Monoclinic CoFe2Cu2 from first principles

CoFe2Cu2 was derived from CoCu4 (R-3m; itself made from Cu by substitution) by replacing 50% of the Cu by Fe in an ordered pattern.

Method
Our DFT code relaxed the cell in PBEsol, with our DFT code's soft PAW datasets, plane waves to 420 eV, Gaussian smearing of 0.1 eV. That geometry also served for r2SCAN+SOC (VASP). A copy was also relaxed with the hybrid HSE06 (our DFT code).

Computing times, on virtual CPUs of a shared AMD EPYC server
Method | k-points | One run
PBEsol (our DFT code) | 13×8×3 | 90 s on 2 CPUs
r2SCAN+SOC (VASP) | 13×8×3 | not given
r2SCAN (our DFT code) | 13×8×3 | 1.7 min on 2 CPUs
MS-B86bl (VASP) | 13×8×3 | not given
HSE06 (our DFT code) | 12×8×3 | 2.3 min on 16 CPUs
PBEsol+DMFT (w2dynamics) | 14×8×4 | not given
One run is the wall time to compute the 10-atom cell from scratch, at fixed geometry with those k-points, plus any analysis of its bands, orbitals and charges, which differs between methods. DMFT's k-points and times are for primitive cells, which can have fewer atoms, and one run covers its bands and all the iterations of its loop.

HSE06 tends to make a metal's bands too wide and its moments too large, so a GGA is often nearer to measurement. The density of states is a broadened average over interpolated bands, and can be 20% or more from the value at the Fermi level itself. Bulk CoFe2Cu2 was computed with parallel spins. At its relaxed geometry under PBEsol, the lower of two antiparallel starts ends about 35 meV per magnetic atom higher, and no other order was tried.

Structure
The crystal is monoclinic (P2/m). Its primitive cell in extended XYZ format, in Å:
10
Lattice="-1.2378 -2.1439 0 -3.8143 2.2022 0.0725 1.4214 -0.8206 -10.2123" pbc="T T T"
Co 0 0 0
Co -2.526 0.029 0.036
Fe -3.79 0.759 -1.925
Fe -1.212 -0.73 -4.07
Fe -2.419 -0.033 -6.07
Fe 0.159 -1.521 -8.215
Cu -1.256 0.725 -1.997
Cu -2.504 1.446 -4.002
Cu 0.112 -0.064 -6.138
Cu -1.137 0.657 -8.143

Properties
Property | PBEsol | HSE06 | r2SCAN+SOC
Formation energy (eV/atom) | 0.138 | 0.019 | n/a
Spin moment per atom (μB) | 1.34 | 1.64 | 1.49
Volume per atom (Å³) | 11.11 | 12.40 | n/a
Density of states within 0.4 eV of E_F (states/eV per atom) | 0.88 | 0.34 | 0.62

It has no band gap in PBEsol, and the states at the Fermi level are mainly Fe d and Co d. It has none in HSE06 either. Dynamical mean-field theory (PBEsol+DMFT in w2dynamics; U = 7.3 eV and J = 0.88 eV on Co d; U = 9.4 eV and J = 0.98 eV on Cu d; U = 6.6 eV and J = 0.82 eV on Fe d) describes the paramagnet at 600 K. Such results depend on U and J. The paramagnet is a bad metal, in which d electrons of Fe scatter too strongly to form quasiparticles, so it has no mass enhancement. It has unscreened d moments of up to 2.1 μB.

Stability
At 0 K, PBEsol finds no imaginary vibration at the zone centre. In PBEsol it is unstable against its elements.